Relaxed structures: NbWMo2

In NbWMo2, every W atom was replaced by V or Ru. Each began in the structure of NbWMo2, and the atoms and the lattice relaxed within its symmetry.

NbWMo2 (P4/mmm), relaxed in LDA (Quantum ESPRESSO):
{"group": "P4/mmm", "cell": {"a": 4.45, "c": 3.144}, "sites": [["Mo", "2e", 0, 0.5, 0.5], ["Nb", "1a", 0, 0, 0], ["W", "1c", 0.5, 0.5, 0]]}

NbWMo2 (P4/mmm), relaxed in OFR2 (VASP):
{"group": "P4/mmm", "cell": {"a": 4.489, "c": 3.173}, "sites": [["Mo", "2e", 0, 0.5, 0.5], ["Nb", "1a", 0, 0, 0], ["W", "1c", 0.5, 0.5, 0]]}

NbWMo2 (P4/mmm), relaxed in rSCAN (VASP):
{"group": "P4/mmm", "cell": {"a": 4.509, "c": 3.187}, "sites": [["Mo", "2e", 0, 0.5, 0.5], ["Nb", "1a", 0, 0, 0], ["W", "1c", 0.5, 0.5, 0]]}

NbVMo2 (P4/mmm), relaxed in PBEsol (VASP):
{"group": "P4/mmm", "cell": {"a": 4.409, "c": 3.128}, "sites": [["Mo", "2e", 0, 0.5, 0.5], ["Nb", "1a", 0, 0, 0], ["V", "1c", 0.5, 0.5, 0]]}

NbVMo2 (P4/mmm), relaxed in LDA (Quantum ESPRESSO):
{"group": "P4/mmm", "cell": {"a": 4.375, "c": 3.105}, "sites": [["Mo", "2e", 0, 0.5, 0.5], ["Nb", "1a", 0, 0, 0], ["V", "1c", 0.5, 0.5, 0]]}

NbVMo2 (P4/mmm), relaxed in OFR2 (VASP):
{"group": "P4/mmm", "cell": {"a": 4.42, "c": 3.137}, "sites": [["Mo", "2e", 0, 0.5, 0.5], ["Nb", "1a", 0, 0, 0], ["V", "1c", 0.5, 0.5, 0]]}

NbVMo2 (P4/mmm), relaxed in rSCAN (VASP):
{"group": "P4/mmm", "cell": {"a": 4.437, "c": 3.151}, "sites": [["Mo", "2e", 0, 0.5, 0.5], ["Nb", "1a", 0, 0, 0], ["V", "1c", 0.5, 0.5, 0]]}

NbRuMo2 (P4/mmm), unstable to distortion according to a learned potential, relaxed in PBEsol (VASP):
{"group": "P4/mmm", "cell": {"a": 4.442, "c": 3.111}, "sites": [["Mo", "2e", 0, 0.5, 0.5], ["Nb", "1a", 0, 0, 0], ["Ru", "1c", 0.5, 0.5, 0]]}

NbRuMo2 (P4/mmm), unstable to distortion according to a learned potential, relaxed in LDA (Quantum ESPRESSO):
{"group": "P4/mmm", "cell": {"a": 4.411, "c": 3.092}, "sites": [["Mo", "2e", 0, 0.5, 0.5], ["Nb", "1a", 0, 0, 0], ["Ru", "1c", 0.5, 0.5, 0]]}
